Relaxed structures: AlB2N2Sb

In AlB2N2Sb, every Al atom was replaced by Ga or In. Each began in the structure of AlB2N2Sb, and the atoms and the lattice relaxed within its symmetry.

AlB2N2Sb (Cm), unstable to distortion according to a learned potential, relaxed in PBEsol (VASP):
{"group": "Cm", "cell": {"a": 8.621, "b": 2.619, "c": 8.278, "beta": 108.38}, "sites": [["Al", "2a", 0.0906, 0, 0.9218], ["B", "2a", 0.1582, 0.5, 0.4042], ["B", "2a", 0.347, 0, 0.6483], ["N", "2a", 0.2161, 0, 0.4796], ["N", "2a", 0.4059, 0.5, 0.7237], ["Sb", "2a", 0.4443, 0, 0.1548]]}

GaB2N2Sb (Cm), unstable to distortion according to a learned potential, relaxed in PBEsol (VASP) (doubtful):
{"group": "Cm", "cell": {"a": 8.787, "b": 2.6, "c": 8.215, "beta": 108.01}, "sites": [["B", "2a", 0.1564, 0.5, 0.4053], ["B", "2a", 0.3484, 0, 0.6457], ["Ga", "2a", 0.0944, 0, 0.9222], ["N", "2a", 0.2156, 0, 0.4794], ["N", "2a", 0.4067, 0.5, 0.7192], ["Sb", "2a", 0.4408, 0, 0.1606]]}

InB2N2Sb (Cm), unstable to distortion according to a learned potential, relaxed in PBEsol (VASP):
{"group": "Cm", "cell": {"a": 9.703, "b": 2.63, "c": 7.763, "beta": 105.66}, "sites": [["B", "2a", 0.1512, 0.5, 0.4187], ["B", "2a", 0.3472, 0, 0.6334], ["In", "2a", 0.1041, 0, 0.911], ["N", "2a", 0.2096, 0, 0.4847], ["N", "2a", 0.4051, 0.5, 0.6967], ["Sb", "2a", 0.4451, 0, 0.1879]]}
